Relaxed structures: Ti3Ru2Al3

A uniaxial stress strained Ti3Ru2Al3 along [100]. Positive strain is tensile. Indices refer to the conventional cell of the ordered crystal (Pmm2). The atoms and the rest of the lattice relaxed, so that the only stress is the imposed one.

Ti3Ru2Al3 (Pmm2), -1.6% uniaxial strain along [100], spin-polarized, relaxed in PBE (VASP):
{"group": "Pmm2", "cell": {"a": 3.126, "b": 4.372, "c": 8.784}, "sites": [["Al", "1b", 0, 0.5, 0.2463], ["Al", "1c", 0.5, 0, 0.2363], ["Al", "1c", 0.5, 0, 0.7641], ["Ru", "1a", 0, 0, 0.0077], ["Ru", "1b", 0, 0.5, 0.7521], ["Ti", "1a", 0, 0, 0.4998], ["Ti", "1d", 0.5, 0.5, 0.5069], ["Ti", "1d", 0.5, 0.5, 0.9868]]}

Ti3Ru2Al3 (Pmm2), -0.8% uniaxial strain along [100], spin-polarized, relaxed in PBE (VASP):
{"group": "Pmm2", "cell": {"a": 3.151, "b": 4.356, "c": 8.759}, "sites": [["Al", "1b", 0, 0.5, 0.2461], ["Al", "1c", 0.5, 0, 0.2365], ["Al", "1c", 0.5, 0, 0.7634], ["Ru", "1a", 0, 0, 0.008], ["Ru", "1b", 0, 0.5, 0.7523], ["Ti", "1a", 0, 0, 0.4997], ["Ti", "1d", 0.5, 0.5, 0.5071], ["Ti", "1d", 0.5, 0.5, 0.9868]]}

Ti3Ru2Al3 (Pmm2), +0.8% uniaxial strain along [100], spin-polarized, relaxed in PBE (VASP):
{"group": "Pmm2", "cell": {"a": 3.202, "b": 4.334, "c": 8.699}, "sites": [["Al", "1b", 0, 0.5, 0.246], ["Al", "1c", 0.5, 0, 0.2368], ["Al", "1c", 0.5, 0, 0.7619], ["Ru", "1a", 0, 0, 0.0085], ["Ru", "1b", 0, 0.5, 0.7527], ["Ti", "1a", 0, 0, 0.4995], ["Ti", "1d", 0.5, 0.5, 0.5078], ["Ti", "1d", 0.5, 0.5, 0.9868]]}

Ti3Ru2Al3 (Pmm2), +1.6% uniaxial strain along [100], spin-polarized, relaxed in PBE (VASP):
{"group": "Pmm2", "cell": {"a": 3.227, "b": 4.324, "c": 8.666}, "sites": [["Al", "1b", 0, 0.5, 0.2459], ["Al", "1c", 0.5, 0, 0.237], ["Al", "1c", 0.5, 0, 0.7611], ["Ru", "1a", 0, 0, 0.0087], ["Ru", "1b", 0, 0.5, 0.7528], ["Ti", "1a", 0, 0, 0.4993], ["Ti", "1d", 0.5, 0.5, 0.5083], ["Ti", "1d", 0.5, 0.5, 0.9868]]}

Ti3Ru2Al3 (Pmm2), +1.6% uniaxial strain along [100], other dimensions held, spin-polarized, relaxed in PBE (VASP):
{"group": "Pmm2", "cell": {"a": 3.227, "b": 4.344, "c": 8.73}, "sites": [["Al", "1b", 0, 0.5, 0.2459], ["Al", "1c", 0.5, 0, 0.2363], ["Al", "1c", 0.5, 0, 0.7616], ["Ru", "1a", 0, 0, 0.0086], ["Ru", "1b", 0, 0.5, 0.7531], ["Ti", "1a", 0, 0, 0.4994], ["Ti", "1d", 0.5, 0.5, 0.5087], ["Ti", "1d", 0.5, 0.5, 0.9864]]}
